Relaxed structures: Ti4CN

One point defect at a time was put into Ti4CN: C vacancy; N vacancy; Ti vacancy (next to 1 C and 2 N). The perfect cell has 24 atoms. Its lattice was held, and the atoms relaxed.

Ti4CN (Cmmm), relaxed in LDA (VASP):
{"group": "Cmmm", "cell": {"a": 6.93, "b": 6.937, "c": 3.036}, "sites": [["C", "2a", 0, 0, 0], ["N", "2c", 0, 0.5, 0.5], ["Ti", "4g", 0.2007, 0.5, 0], ["Ti", "4j", 0, 0.2043, 0.5]]}

A neutral C vacancy in Ti4CN (Cmmm), 24-atom cell, relaxed in LDA (VASP):
{"group": "Immm", "cell": {"a": 6.93, "b": 6.937, "c": 12.143}, "sites": [["C", "2c", 0, 0, 0.5], ["C", "4i", 0, 0, 0.2498], ["N", "4j", 0, 0.5, 0.1265], ["N", "4j", 0, 0.5, 0.3774], ["Ti", "4e", 0.2032, 0.5, 0.5], ["Ti", "4f", 0.199, 0.5, 0], ["Ti", "8l", 0, 0.2041, 0.3743], ["Ti", "8l", 0, 0.2066, 0.1251], ["Ti", "8m", 0.2011, 0.5, 0.252]]}

A neutral N vacancy in Ti4CN (Cmmm), 24-atom cell, relaxed in LDA (VASP):
{"group": "Immm", "cell": {"a": 6.93, "b": 6.937, "c": 12.143}, "sites": [["C", "4j", 0, 0.5, 0.1266], ["C", "4j", 0, 0.5, 0.3779], ["N", "2a", 0, 0, 0], ["N", "4i", 0, 0, 0.2487], ["Ti", "4g", 0, 0.2977, 0], ["Ti", "4h", 0, 0.2925, 0.5], ["Ti", "8l", 0, 0.2957, 0.2521], ["Ti", "8m", 0.2002, 0, 0.1254], ["Ti", "8m", 0.204, 0, 0.3724]]}

A neutral Ti vacancy (next to 1 C and 2 N) in Ti4CN (Cmmm), 24-atom cell, relaxed in LDA (VASP):
{"group": "Imm2", "cell": {"a": 6.937, "b": 12.143, "c": 6.93}, "sites": [["C", "2a", 0, 0, 0.0073], ["C", "2b", 0, 0.5, 0.001], ["C", "4d", 0, 0.2522, 0.9948], ["N", "4d", 0, 0.1242, 0.5029], ["N", "4d", 0, 0.3708, 0.4926], ["Ti", "2a", 0, 0, 0.3047], ["Ti", "2a", 0, 0, 0.7047], ["Ti", "2b", 0, 0.5, 0.3164], ["Ti", "4d", 0, 0.2437, 0.2955], ["Ti", "4d", 0, 0.2487, 0.6965], ["Ti", "8e", 0.203, 0.3777, 0.0008], ["Ti", "8e", 0.2062, 0.1262, 0.9994]]}
